Relaxed structures: NbRu3Al2

Films of NbRu3Al2 with (10-10) faces were cut to different thicknesses. Each has the bulk's composition, and bare surfaces. Indices refer to the conventional cell of the ordered crystal (P-3m1). On the cubic axes of the simpler crystal in which Al and Nb aren't told apart, (10-10) is of the type {211}. The in-plane lattice was held at the bulk's, and all atoms relaxed.

The (10-10) surface of NbRu3Al2 (P-3m1), 3.8 Å film, relaxed in PBE (Quantum ESPRESSO):
6
Lattice="4.3438 0 0 0 5.2785 0 0 0 15.5076" pbc="T T F"
Al 0 3.536 6.533
Ru 0 0.926 6.629
Nb 2.172 0 7.754
Ru 2.172 2.639 7.754
Ru 0 4.353 8.879
Al 0 1.742 8.974

The (10-10) surface of NbRu3Al2 (P-3m1), 7.5 Å film, relaxed in PBE (Quantum ESPRESSO):
12
Lattice="4.3438 0 0 0 5.2785 0 0 0 19.2691" pbc="T T F"
Ru 0 0.836 6.639
Al 0 3.494 6.612
Nb 2.172 0.016 7.694
Ru 2.172 2.646 7.809
Al 0 1.748 9.024
Ru 0 4.378 9.06
Ru 2.172 0.9 10.209
Al 2.172 3.53 10.245
Ru 0 2.633 11.46
Nb 0 5.263 11.575
Ru 2.172 4.443 12.631
Al 2.172 1.785 12.657

The (10-10) surface of NbRu3Al2 (P-3m1), 11.3 Å film, relaxed in PBE (Quantum ESPRESSO):
18
Lattice="4.3438 0 0 0 5.2785 0 0 0 23.0305" pbc="T T F"
Ru 0 0.843 6.633
Al 0 3.498 6.62
Nb 2.172 0.018 7.69
Ru 2.172 2.635 7.821
Al 0 1.747 9.037
Ru 0 4.369 9.043
Ru 2.172 0.896 10.241
Al 2.172 3.516 10.274
Nb 0 0 11.515
Ru 0 2.639 11.515
Al 2.172 1.763 12.756
Ru 2.172 4.383 12.789
Ru 0 0.91 13.987
Al 0 3.531 13.994
Ru 2.172 2.643 15.21
Nb 2.172 5.26 15.341
Al 0 1.78 16.411
Ru 0 4.436 16.398

The (10-10) surface of NbRu3Al2 (P-3m1), 15.0 Å film, relaxed in PBE (Quantum ESPRESSO):
24
Lattice="4.3438 0 0 0 5.2785 0 0 0 26.792" pbc="T T F"
Ru 0 0.841 6.63
Al 0 3.496 6.615
Nb 2.172 0.017 7.692
Ru 2.172 2.637 7.821
Al 0 1.741 9.036
Ru 0 4.362 9.039
Ru 2.172 0.894 10.239
Al 2.172 3.514 10.279
Ru 0 2.625 11.517
Nb 0 5.269 11.512
Al 2.172 1.764 12.771
Ru 2.172 4.376 12.772
Ru 0 0.903 14.02
Al 0 3.515 14.021
Nb 2.172 0.01 15.28
Ru 2.172 2.653 15.275
Al 0 1.764 16.513
Ru 0 4.384 16.553
Ru 2.172 0.917 17.753
Al 2.172 3.537 17.756
Ru 0 2.641 18.971
Nb 0 5.262 19.1
Al 2.172 1.782 20.177
Ru 2.172 4.437 20.162
